Relaxed structures: CdGeNAs

In CdGeNAs, every As atom was replaced by P or Bi. Each began in the structure of CdGeNAs, and the atoms and the lattice relaxed within its symmetry.

CdGeNBi (P3m1), relaxed in PBE (GPAW):
{"group": "P3m1", "cell": {"a": 4.015, "c": 6.899}, "sites": [["Bi", "1c", "2/3", "1/3", 0.3772], ["Cd", "1c", "2/3", "1/3", 0.9254], ["Ge", "1a", 0, 0, 0.588], ["N", "1a", 0, 0, 0.8594]]}

CdGeNP (P3m1), held on the lattice of CdGeNAs, relaxed in PBE (GPAW):
{"group": "P3m1", "cell": {"a": 3.801, "c": 6.422}, "sites": [["Cd", "1c", "2/3", "1/3", 0.9565], ["Ge", "1a", 0, 0, 0.5584], ["N", "1a", 0, 0, 0.846], ["P", "1c", "2/3", "1/3", 0.3892]]}
